Relaxed structures: Sn2F3I

Films of Sn2F3I with (110) faces were cut to different thicknesses. Each has the bulk's composition, and bare surfaces. The in-plane lattice was held at the bulk's, and all atoms relaxed.

Sn2F3I (Cmcm), relaxed in PBEsol (VASP):
{"group": "Cmcm", "cell": {"a": 4.268, "b": 13.533, "c": 9.052}, "sites": [["F", "4c", 0, 0.2928, 0.25], ["F", "8f", 0, 0.2078, 0.5427], ["I", "4c", 0, 0.0117, 0.25], ["Sn", "8f", 0, 0.3644, 0.0387]]}

Sn2F3I (Cmcm), relaxed in PBEsol+D3 (SIESTA):
{"group": "Cmcm", "cell": {"a": 4.305, "b": 13.594, "c": 8.933}, "sites": [["F", "4c", 0, 0.2888, 0.25], ["F", "8f", 0, 0.2069, 0.5452], ["I", "4c", 0, 0.0135, 0.25], ["Sn", "8f", 0, 0.3641, 0.0355]]}

The (110) surface of Sn2F3I (Cmcm), 4.1 Å film, relaxed in PBEsol (VASP):
12
Lattice="9.0514 0 0 0 7.0946 0 0 0 15.9626" pbc="T T F"
F 2.263 5.289 6.716
Sn 0.316 6.213 6.935
Sn 4.21 6.213 6.935
F 4.923 4.075 7.028
F 8.655 4.075 7.028
I 2.263 1.467 7.84
I 6.789 1.103 8.123
F 0.397 5.59 8.934
F 4.129 5.59 8.934
Sn 4.841 3.452 9.028
Sn 8.736 3.452 9.028
F 6.789 4.376 9.247

The (110) surface of Sn2F3I (Cmcm), 4.1 Å film, relaxed in PBEsol+D3 (SIESTA):
12
Lattice="8.9323 0 0 0 7.1254 0 0 0 15.9626" pbc="T T F"
F 2.233 5.285 6.647
Sn 0.271 6.234 6.912
Sn 4.195 6.234 6.912
F 4.925 4.087 7.022
F 8.474 4.087 7.022
I 2.233 1.545 7.636
I 6.699 1.036 8.327
F 0.459 5.62 8.94
F 4.007 5.62 8.94
Sn 4.737 3.473 9.05
Sn 8.661 3.473 9.05
F 6.699 4.422 9.315

The (110) surface of Sn2F3I (Cmcm), 8.1 Å film, relaxed in PBEsol (VASP):
24
Lattice="9.0514 0 0 0 7.0946 0 0 0 20.0323" pbc="T T F"
F 2.263 5.401 6.548
Sn 0.303 6.294 6.759
Sn 4.222 6.294 6.759
F 4.854 4.217 6.989
F 8.723 4.217 6.989
I 2.263 1.493 7.877
I 6.789 1.136 8.074
F 0.435 5.795 8.825
F 4.091 5.795 8.825
F 6.789 4.594 8.99
Sn 4.871 3.628 9.075
Sn 8.706 3.628 9.075
Sn 0.345 0.228 10.957
Sn 4.18 0.228 10.957
F 2.263 6.356 11.042
F 4.961 5.155 11.207
F 8.616 5.155 11.207
I 2.263 2.719 11.958
I 6.789 2.362 12.155
F 0.329 6.733 13.043
F 4.197 6.733 13.043
Sn 4.829 4.656 13.273
Sn 8.748 4.656 13.273
F 6.789 5.549 13.484

The (110) surface of Sn2F3I (Cmcm), 8.1 Å film, relaxed in PBEsol+D3 (SIESTA):
24
Lattice="8.9323 0 0 0 7.1254 0 0 0 20.0323" pbc="T T F"
F 2.233 5.417 6.474
Sn 0.26 6.333 6.729
Sn 4.206 6.333 6.729
F 4.811 4.233 6.97
F 8.588 4.233 6.97
I 2.233 1.517 7.826
I 6.699 1.068 8.186
F 0.482 5.832 8.835
F 3.984 5.832 8.835
F 6.699 4.697 8.985
Sn 4.779 3.677 9.098
Sn 8.619 3.677 9.098
Sn 0.313 0.196 10.935
Sn 4.153 0.196 10.935
F 2.233 6.3 11.047
F 4.948 5.166 11.197
F 8.45 5.166 11.197
I 2.233 2.804 11.847
I 6.699 2.355 12.206
F 0.345 6.765 13.062
F 4.122 6.765 13.062
Sn 4.726 4.665 13.304
Sn 8.672 4.665 13.304
F 6.699 5.581 13.558

The (110) surface of Sn2F3I (Cmcm), 12.2 Å film, relaxed in PBEsol (VASP):
36
Lattice="9.0514 0 0 0 7.0946 0 0 0 24.1021" pbc="T T F"
F 2.263 5.503 6.457
Sn 0.299 6.385 6.684
Sn 4.227 6.385 6.684
F 4.881 4.333 6.976
F 8.696 4.333 6.976
I 2.263 1.606 7.816
I 6.789 1.257 8.007
F 0.471 5.911 8.754
F 4.054 5.911 8.754
F 6.789 4.727 9.007
Sn 4.876 3.754 9.084
Sn 8.701 3.754 9.084
Sn 0.344 0.313 10.787
Sn 4.182 0.313 10.787
F 2.263 6.457 10.941
F 4.871 5.293 11.136
F 8.706 5.293 11.136
I 2.263 2.71 12.041
I 6.789 2.43 12.061
F 0.345 6.942 12.966
F 4.181 6.942 12.966
F 6.789 5.778 13.161
Sn 4.869 4.828 13.315
Sn 8.708 4.828 13.315
Sn 0.35 1.386 15.018
Sn 4.176 1.386 15.018
F 2.263 0.414 15.095
F 4.997 6.325 15.348
F 8.58 6.325 15.348
I 2.263 3.884 16.095
I 6.789 3.535 16.286
F 0.356 0.808 17.126
F 4.17 0.808 17.126
Sn 4.824 5.851 17.418
Sn 8.753 5.851 17.418
F 6.789 6.733 17.645

The (110) surface of Sn2F3I (Cmcm), 12.2 Å film, relaxed in PBEsol+D3 (SIESTA):
36
Lattice="8.9323 0 0 0 7.1254 0 0 0 24.1021" pbc="T T F"
F 2.233 5.468 6.376
Sn 0.257 6.373 6.656
Sn 4.209 6.373 6.656
F 4.843 4.303 6.974
F 8.556 4.303 6.974
I 2.233 1.583 7.79
I 6.699 1.141 8.103
F 0.536 5.899 8.762
F 3.93 5.899 8.762
F 6.699 4.796 9.025
Sn 4.779 3.781 9.133
Sn 8.62 3.781 9.133
Sn 0.316 0.296 10.751
Sn 4.15 0.296 10.751
F 2.233 6.419 10.977
F 4.823 5.287 11.121
F 8.575 5.287 11.121
I 2.233 2.761 11.97
I 6.699 2.402 12.132
F 0.357 7.001 12.981
F 4.109 7.001 12.981
F 6.699 5.869 13.125
Sn 4.783 4.867 13.351
Sn 8.616 4.867 13.351
Sn 0.313 1.382 14.969
Sn 4.154 1.382 14.969
F 2.233 0.367 15.077
F 5.002 6.389 15.341
F 8.396 6.389 15.341
I 2.233 4.022 15.999
I 6.699 3.579 16.312
F 0.377 0.859 17.128
F 4.09 0.859 17.128
Sn 4.723 5.916 17.446
Sn 8.676 5.916 17.446
F 6.699 6.821 17.726
